Mo3WO8 (Pm-3m)

Mo3WO8 was derived from MoO2 (Fm-3m) by replacing 25% of the Mo by W in an ordered pattern.

How was it computed?
We optimised the atoms and lattice with plane-wave r2SCAN in our DFT code, keeping the symmetry. We then ran PBEsol+SOC (VASP) on the result. For comparison we relaxed it with the hybrid HSE06 (our DFT code) and PBEsol (our DFT code).

Computing times, on virtual CPUs of a shared AMD EPYC server
Method | k-points | One run
r2SCAN (our DFT code) | 7×7×7 | 54 s on 1 CPU
PBEsol (our DFT code) | 7×7×7 | 27 s on 1 CPU
PBEsol+SOC (VASP) | 7×7×7 | not given
HISS (our DFT code) | 7×7×7 | 30 s on 12 CPUs
HSE06 (our DFT code) | 7×7×7 | 31 s on 12 CPUs
One run is the wall time to compute the 12-atom cell from scratch, at fixed geometry with those k-points, plus any analysis of its bands, orbitals and charges, which differs between methods.

The density of states is a broadened average over interpolated bands, and can be 20% or more from the value at the Fermi level itself. The spins were started parallel, and another order may lie lower. A review of the runs doubts the formation energy, band gap, spin moment per atom, density of states and volume per atom from PBEsol+SOC (VASP) and LDA (FLEUR), as a missing or small moment may come from starting with too little spin, or none.

Where are the atoms?
The crystal is cubic, Pm-3m (No. 221), with a = 4.927 Å. Its sites are O 8g (0.250, 0.250, 0.250); W 1a (0, 0, 0); Mo 3c (0, 1/2, 1/2).

What does the calculation predict?
Property | r2SCAN | HSE06 | PBEsol | PBEsol+SOC
Band gap (eV) | 0.62 | 1.70 | 0.00 | 0.00
Formation energy (eV/atom) | −1.928 | −1.796 | −1.691 | n/a
Spin moment per atom (μB) | 0.33 | 0.33 | 0.34 | 0.49
Volume per atom (Å³) | 9.97 | 9.82 | 9.79 | n/a
Bulk modulus (GPa) | n/a | 312 | 297 | n/a
Density of states within 0.4 eV of E_F (states/eV per atom) | n/a | n/a | 0.37 | 0.48
Shear modulus (GPa) | n/a | 178 | 142 | n/a

In r2SCAN the valence edge is mainly W d and O p; the conduction edge is mainly W d and Mo d. The hybrid HISS in our DFT code disagrees on the band gap, giving 2.62 eV. All-electron LDA in the program FLEUR disagrees on the density of states within 0.4 eV of E_F, giving 0.66 states/eV per atom.

What is known of its stability?
At 0 K, r2SCAN finds no imaginary vibration at the zone centre, though the machine-learned potential SevenNet-l3i5 finds it unstable against strain.